Relaxed structures: AgInS2

In AgInS2, a fraction x of the In atoms was replaced by Tl. Every composition used one cell of 8 atoms with 2 of these sites, and the atoms and the lattice relaxed.

AgInS2 (I-42d), relaxed in BEEF-vdW (VASP):
{"group": "I-42d", "cell": {"a": 6.007, "c": 11.488}, "sites": [["Ag", "4a", 0, 0, 0], ["In", "4b", 0, 0, 0.5], ["S", "8d", 0.2356, 0.75, 0.625]]}

AgInS2 (I-42d), relaxed in LDA (GPAW):
{"group": "I-42d", "cell": {"a": 5.724, "c": 11.227}, "sites": [["Ag", "4a", 0, 0, 0], ["In", "4b", 0, 0, 0.5], ["S", "8d", 0.2474, 0.75, 0.625]]}

AgInS2 (I-42d), relaxed in M06-SX (VASP):
{"group": "I-42d", "cell": {"a": 5.949, "c": 11.128}, "sites": [["Ag", "4a", 0, 0, 0], ["In", "4b", 0, 0, 0.5], ["S", "8d", 0.2333, 0.75, 0.625]]}

AgInS2 (I-42d), relaxed in WC (SIESTA):
{"group": "I-42d", "cell": {"a": 5.827, "c": 11.4}, "sites": [["Ag", "4a", 0, 0, 0], ["In", "4b", 0, 0, 0.5], ["S", "8d", 0.2476, 0.75, 0.625]]}

Ag2TlInS4 (I-4), relaxed in PBEsol (VASP):
{"group": "I-4", "cell": {"a": 5.824, "c": 11.5}, "sites": [["Ag", "2a", 0, 0, 0], ["Ag", "2c", 0, 0.5, 0.25], ["In", "2b", 0, 0, 0.5], ["S", "8g", 0.244, 0.253, 0.3778], ["Tl", "2d", 0, 0.5, 0.75]]}

Ag2TlInS4 (I-4), relaxed in BEEF-vdW (VASP):
{"group": "I-4", "cell": {"a": 6.026, "c": 11.725}, "sites": [["Ag", "2a", 0, 0, 0], ["Ag", "2c", 0, 0.5, 0.25], ["In", "2b", 0, 0, 0.5], ["S", "8g", 0.2426, 0.2444, 0.3783], ["Tl", "2d", 0, 0.5, 0.75]]}

Ag2TlInS4 (I-4), relaxed in LDA (GPAW):
{"group": "I-4", "cell": {"a": 5.748, "c": 11.375}, "sites": [["Ag", "2a", 0, 0, 0], ["Ag", "2c", 0, 0.5, 0.25], ["In", "2b", 0, 0, 0.5], ["S", "8g", 0.2443, 0.2544, 0.3777], ["Tl", "2d", 0, 0.5, 0.75]]}

Ag2TlInS4 (I-4), relaxed in HSE06 (VASP):
{"group": "I-4", "cell": {"a": 5.93, "c": 11.492}, "sites": [["Ag", "2a", 0, 0, 0], ["Ag", "2c", 0, 0.5, 0.25], ["In", "2b", 0, 0, 0.5], ["S", "8g", 0.2409, 0.755, 0.6227], ["Tl", "2d", 0, 0.5, 0.75]]}

Ag2TlInS4 (I-4), relaxed in M06-SX (VASP):
{"group": "I-4", "cell": {"a": 5.963, "c": 11.324}, "sites": [["Ag", "2a", 0, 0, 0], ["Ag", "2c", 0, 0.5, 0.25], ["In", "2b", 0, 0, 0.5], ["S", "8g", 0.2393, 0.7553, 0.6225], ["Tl", "2d", 0, 0.5, 0.75]]}

Ag2TlInS4 (I-4), relaxed in WC (SIESTA):
{"group": "I-4", "cell": {"a": 5.847, "c": 11.595}, "sites": [["Ag", "2a", 0, 0, 0], ["Ag", "2c", 0, 0.5, 0.25], ["In", "2b", 0, 0, 0.5], ["S", "8g", 0.2433, 0.2557, 0.3781], ["Tl", "2d", 0, 0.5, 0.75]]}

AgTlS2 (I-42d), relaxed in r2SCAN (VASP):
{"group": "I-42d", "cell": {"a": 5.926, "c": 11.701}, "sites": [["Ag", "4a", 0, 0, 0], ["S", "8d", 0.2461, 0.75, 0.125], ["Tl", "4b", 0, 0, 0.5]]}

AgTlS2 (I-42d), relaxed in PBEsol (VASP):
{"group": "I-42d", "cell": {"a": 5.845, "c": 11.664}, "sites": [["Ag", "4a", 0, 0, 0], ["S", "8d", 0.2396, 0.75, 0.125], ["Tl", "4b", 0, 0, 0.5]]}

AgTlS2 (I-42d), relaxed in BEEF-vdW (VASP):
{"group": "I-42d", "cell": {"a": 6.046, "c": 11.951}, "sites": [["Ag", "4a", 0, 0, 0], ["S", "8d", 0.2469, 0.75, 0.125], ["Tl", "4b", 0, 0, 0.5]]}

AgTlS2 (I-42d), relaxed in LDA (GPAW):
{"group": "I-42d", "cell": {"a": 5.77, "c": 11.526}, "sites": [["Ag", "4a", 0, 0, 0], ["S", "8d", 0.2386, 0.75, 0.125], ["Tl", "4b", 0, 0, 0.5]]}

AgTlS2 (I-42d), relaxed in HSE06 (VASP):
{"group": "I-42d", "cell": {"a": 5.944, "c": 11.656}, "sites": [["Ag", "4a", 0, 0, 0], ["S", "8d", 0.2457, 0.75, 0.625], ["Tl", "4b", 0, 0, 0.5]]}
